Relaxed structures: Li2AgBiBr6

Biaxial strain was applied to Li2AgBiBr6 in the (0001) plane. Positive strain is tensile. The atoms and the rest of the lattice relaxed, so that the only stress is the imposed one.

Li2AgBiBr6 (R3), relaxed in LDA (VASP):
{"group": "R3", "cell": {"a": 6.828, "c": 18.717}, "sites": [["Ag", "3a", 0, 0, 0.8047], ["Bi", "3a", 0, 0, 0.3158], ["Br", "9b", 0.028, 0.6944, 0.0805], ["Br", "9b", 0.0377, 0.3478, 0.5757], ["Li", "3a", 0, 0, 0.5059], ["Li", "3a", 0, 0, 0.9993]]}

Li2AgBiBr6 (R3), relaxed in r2SCAN+D3(BJ) (our DFT code):
{"group": "R3", "cell": {"a": 6.973, "c": 19.081}, "sites": [["Ag", "3a", 0, 0, 0.8035], ["Bi", "3a", 0, 0, 0.3164], ["Br", "9b", 0.0321, 0.3458, 0.5765], ["Br", "9b", 0.0323, 0.6958, 0.0789], ["Li", "3a", 0, 0, 0.5089], ["Li", "3a", 0, 0, 0.999]]}

Li2AgBiBr6 (R3), +1% biaxial strain in the (0001) plane, relaxed in r2SCAN (our DFT code):
{"group": "R3", "cell": {"a": 7.106, "c": 19.116}, "sites": [["Ag", "3a", 0, 0, 0.8035], ["Bi", "3a", 0, 0, 0.3167], ["Br", "9b", 0.03, 0.3498, 0.576], ["Br", "9b", 0.0321, 0.6903, 0.0779], ["Li", "3a", 0, 0, 0.513], ["Li", "3a", 0, 0, 0.9993]]}

Li2AgBiBr6 (R3), +1% biaxial strain in the (0001) plane, relaxed in PBEsol (our DFT code):
{"group": "R3", "cell": {"a": 7.008, "c": 18.845}, "sites": [["Ag", "3a", 0, 0, 0.1956], ["Bi", "3a", 0, 0, 0.6839], ["Br", "9b", 0.0074, 0.6445, 0.2539], ["Br", "9b", 0.0154, 0.315, 0.091], ["Li", "3a", 0, 0, 0.0006], ["Li", "3a", 0, 0, 0.4911]]}

Li2AgBiBr6 (R3), +1% biaxial strain in the (0001) plane, relaxed in LDA (VASP):
{"group": "R3", "cell": {"a": 6.897, "c": 18.518}, "sites": [["Ag", "3a", 0, 0, 0.1966], ["Bi", "3a", 0, 0, 0.6847], ["Br", "9b", 0.0026, 0.6408, 0.2529], ["Br", "9b", 0.0166, 0.3711, 0.7579], ["Li", "3a", 0, 0, 0.0001], ["Li", "3a", 0, 0, 0.492]]}

Li2AgBiBr6 (R3), +2% biaxial strain in the (0001) plane, relaxed in r2SCAN (our DFT code):
{"group": "R3", "cell": {"a": 7.176, "c": 18.941}, "sites": [["Ag", "3a", 0, 0, 0.8024], ["Bi", "3a", 0, 0, 0.3164], ["Br", "9b", 0.0299, 0.3513, 0.5758], ["Br", "9b", 0.0326, 0.6884, 0.0778], ["Li", "3a", 0, 0, 0.5153], ["Li", "3a", 0, 0, 0.9993]]}

Li2AgBiBr6 (R3), +2% biaxial strain in the (0001) plane, relaxed in PBEsol (our DFT code):
{"group": "R3", "cell": {"a": 7.078, "c": 18.661}, "sites": [["Ag", "3a", 0, 0, 0.8034], ["Bi", "3a", 0, 0, 0.3157], ["Br", "9b", 0.03, 0.6867, 0.0794], ["Br", "9b", 0.0335, 0.3534, 0.5755], ["Li", "3a", 0, 0, 0.5108], ["Li", "3a", 0, 0, 0.9996]]}

Li2AgBiBr6 (R3), +2% biaxial strain in the (0001) plane, relaxed in LDA (VASP):
{"group": "R3", "cell": {"a": 6.965, "c": 18.325}, "sites": [["Ag", "3a", 0, 0, 0.8023], ["Bi", "3a", 0, 0, 0.3149], ["Br", "9b", 0.0288, 0.6903, 0.0803], ["Br", "9b", 0.0376, 0.3519, 0.5752], ["Li", "3a", 0, 0, 0.0004], ["Li", "3a", 0, 0, 0.5101]]}

Li2AgBiBr6 (R3), +3% biaxial strain in the (0001) plane, relaxed in r2SCAN (our DFT code):
{"group": "R3", "cell": {"a": 7.246, "c": 18.771}, "sites": [["Ag", "3a", 0, 0, 0.1985], ["Bi", "3a", 0, 0, 0.6838], ["Br", "9b", 0.0103, 0.3139, 0.091], ["Br", "9b", 0.0135, 0.6471, 0.2557], ["Li", "3a", 0, 0, 0.0009], ["Li", "3a", 0, 0, 0.4825]]}

Li2AgBiBr6 (R3), +3% biaxial strain in the (0001) plane, relaxed in PBEsol (our DFT code):
{"group": "R3", "cell": {"a": 7.147, "c": 18.484}, "sites": [["Ag", "3a", 0, 0, 0.1973], ["Bi", "3a", 0, 0, 0.6846], ["Br", "9b", 0.0115, 0.3115, 0.0913], ["Br", "9b", 0.0128, 0.6492, 0.2541], ["Li", "3a", 0, 0, 0.0004], ["Li", "3a", 0, 0, 0.4874]]}

Li2AgBiBr6 (R3), +3% biaxial strain in the (0001) plane, relaxed in LDA (VASP):
{"group": "R3", "cell": {"a": 7.033, "c": 18.135}, "sites": [["Ag", "3a", 0, 0, 0.1986], ["Bi", "3a", 0, 0, 0.6856], ["Br", "9b", 0.0077, 0.6455, 0.2532], ["Br", "9b", 0.017, 0.313, 0.0916], ["Li", "3a", 0, 0, 0.4879], ["Li", "3a", 0, 0, 0.9992]]}

Li2AgBiBr6 (R3), +3% biaxial strain in the (0001) plane, relaxed in r2SCAN+D3(BJ) (our DFT code):
{"group": "R3", "cell": {"a": 7.183, "c": 18.533}, "sites": [["Ag", "3a", 0, 0, 0.2006], ["Bi", "3a", 0, 0, 0.6847], ["Br", "9b", 0.0101, 0.6428, 0.2547], ["Br", "9b", 0.0145, 0.316, 0.0906], ["Li", "3a", 0, 0, 0.0003], ["Li", "3a", 0, 0, 0.4842]]}

Li2AgBiBr6 (R3), +3% biaxial strain in the (0001) plane, other dimensions held, relaxed in r2SCAN (our DFT code):
{"group": "R3", "cell": {"a": 7.246, "c": 19.296}, "sites": [["Ag", "3a", 0, 0, 0.1956], ["Bi", "3a", 0, 0, 0.6822], ["Br", "9b", 0.0066, 0.3126, 0.0913], ["Br", "9b", 0.0142, 0.6501, 0.2572], ["Li", "3a", 0, 0, 0.0019], ["Li", "3a", 0, 0, 0.4806]]}

Li2AgBiBr6 (R3), +3% biaxial strain in the (0001) plane, other dimensions held, relaxed in PBEsol (our DFT code):
{"group": "R3", "cell": {"a": 7.147, "c": 19.033}, "sites": [["Ag", "3a", 0, 0, 0.1939], ["Bi", "3a", 0, 0, 0.6832], ["Br", "9b", 0.0074, 0.3099, 0.0913], ["Br", "9b", 0.0136, 0.6952, 0.5883], ["Li", "3a", 0, 0, 0.0012], ["Li", "3a", 0, 0, 0.4886]]}

Li2AgBiBr6 (R3), +3% biaxial strain in the (0001) plane, other dimensions held, relaxed in LDA (VASP):
{"group": "R3", "cell": {"a": 7.033, "c": 18.718}, "sites": [["Ag", "3a", 0, 0, 0.1947], ["Bi", "3a", 0, 0, 0.6841], ["Br", "9b", 0.0097, 0.6497, 0.2542], ["Br", "9b", 0.0123, 0.3114, 0.092], ["Li", "3a", 0, 0, 0.4889], ["Li", "3a", 0, 0, 0.9995]]}
